Relaxed structures: LiAs3O8

Biaxial strain was applied to LiAs3O8 in the (001) plane. Positive strain is tensile. Indices refer to the conventional cell of the ordered crystal (C2/m). The atoms and the rest of the lattice relaxed, so that the only stress is the imposed one.

LiAs3O8 (C2/m), -3% biaxial strain in the (001) plane, relaxed in r2SCAN (VASP):
{"group": "C2/m", "cell": {"a": 7.662, "b": 5.127, "c": 6.797, "beta": 92.66}, "sites": [["As", "2c", 0, 0, 0.5], ["As", "4i", 0.157, 0.5, 0.7309], ["Li", "2a", 0, 0, 0], ["O", "4i", 0.2323, 0, 0.484], ["O", "4i", 0.2472, 0, 0.0516], ["O", "8j", 0.0161, 0.2389, 0.7008]]}

LiAs3O8 (C2/m), -3% biaxial strain in the (001) plane, relaxed in PBEsol (VASP):
{"group": "C2/m", "cell": {"a": 7.732, "b": 5.14, "c": 7.048, "beta": 93.88}, "sites": [["As", "2c", 0, 0, 0.5], ["As", "4i", 0.1616, 0.5, 0.7225], ["Li", "2a", 0, 0, 0], ["O", "4i", 0.2329, 0, 0.4879], ["O", "4i", 0.2405, 0, 0.0648], ["O", "8j", 0.0181, 0.239, 0.6961]]}

LiAs3O8 (C2/m), -1.5% biaxial strain in the (001) plane, relaxed in r2SCAN (VASP):
{"group": "C2/m", "cell": {"a": 7.78, "b": 5.206, "c": 6.693, "beta": 93.06}, "sites": [["As", "2c", 0, 0, 0.5], ["As", "4i", 0.1574, 0.5, 0.7311], ["Li", "2a", 0, 0, 0], ["O", "4i", 0.2298, 0, 0.4839], ["O", "4i", 0.2449, 0, 0.0489], ["O", "8j", 0.0189, 0.2398, 0.702]]}

LiAs3O8 (C2/m), -1.5% biaxial strain in the (001) plane, relaxed in PBEsol (VASP):
{"group": "C2/m", "cell": {"a": 7.852, "b": 5.219, "c": 6.912, "beta": 94.15}, "sites": [["As", "2c", 0, 0, 0.5], ["As", "4i", 0.1615, 0.5, 0.7235], ["Li", "2a", 0, 0, 0], ["O", "4i", 0.2306, 0, 0.4879], ["O", "4i", 0.2389, 0, 0.0607], ["O", "8j", 0.0205, 0.2399, 0.6981]]}

LiAs3O8 (C2/m), +1.5% biaxial strain in the (001) plane, relaxed in r2SCAN (VASP):
{"group": "C2/m", "cell": {"a": 8.015, "b": 5.364, "c": 6.581, "beta": 94.06}, "sites": [["As", "2c", 0, 0, 0.5], ["As", "4i", 0.1593, 0.5, 0.7291], ["Li", "2a", 0, 0, 0], ["O", "4i", 0.2251, 0, 0.483], ["O", "4i", 0.2402, 0, 0.048], ["O", "8j", 0.025, 0.2418, 0.7022]]}

LiAs3O8 (C2/m), +1.5% biaxial strain in the (001) plane, relaxed in PBEsol (VASP):
{"group": "C2/m", "cell": {"a": 8.09, "b": 5.378, "c": 6.764, "beta": 95.0}, "sites": [["As", "2c", 0, 0, 0.5], ["As", "4i", 0.1627, 0.5, 0.7226], ["Li", "2a", 0, 0, 0], ["O", "4i", 0.2259, 0, 0.4872], ["O", "4i", 0.2351, 0, 0.0579], ["O", "8j", 0.0262, 0.2419, 0.6992]]}

LiAs3O8 (C2/m), +3% biaxial strain in the (001) plane, relaxed in r2SCAN (VASP):
{"group": "C2/m", "cell": {"a": 8.133, "b": 5.444, "c": 6.556, "beta": 94.61}, "sites": [["As", "2c", 0, 0, 0.5], ["As", "4i", 0.1606, 0.5, 0.7276], ["Li", "2a", 0, 0, 0], ["O", "4i", 0.2227, 0, 0.4822], ["O", "4i", 0.2379, 0, 0.0488], ["O", "8j", 0.0283, 0.2428, 0.7016]]}

LiAs3O8 (C2/m), +3% biaxial strain in the (001) plane, relaxed in PBEsol (VASP):
{"group": "C2/m", "cell": {"a": 8.21, "b": 5.458, "c": 6.734, "beta": 95.55}, "sites": [["As", "2c", 0, 0, 0.5], ["As", "4i", 0.1639, 0.5, 0.7213], ["Li", "2a", 0, 0, 0], ["O", "4i", 0.2235, 0, 0.4864], ["O", "4i", 0.233, 0, 0.0583], ["O", "8j", 0.0296, 0.2428, 0.6988]]}

LiAs3O8 (C2/m), +3% biaxial strain in the (001) plane, other dimensions held, relaxed in r2SCAN (VASP):
{"group": "C2/m", "cell": {"a": 8.138, "b": 5.444, "c": 6.636, "beta": 93.76}, "sites": [["As", "2c", 0, 0, 0.5], ["As", "4i", 0.1593, 0.5, 0.7262], ["Li", "2a", 0, 0, 0], ["O", "4i", 0.2222, 0, 0.4815], ["O", "4i", 0.2403, 0, 0.0539], ["O", "8j", 0.0275, 0.2427, 0.6999]]}

LiAs3O8 (C2/m), +3% biaxial strain in the (001) plane, other dimensions held, relaxed in PBEsol (VASP):
{"group": "C2/m", "cell": {"a": 8.214, "b": 5.458, "c": 6.824, "beta": 94.7}, "sites": [["As", "2c", 0, 0, 0.5], ["As", "4i", 0.1627, 0.5, 0.7196], ["Li", "2a", 0, 0, 0], ["O", "4i", 0.223, 0, 0.4857], ["O", "4i", 0.2352, 0, 0.064], ["O", "8j", 0.0287, 0.2427, 0.6969]]}
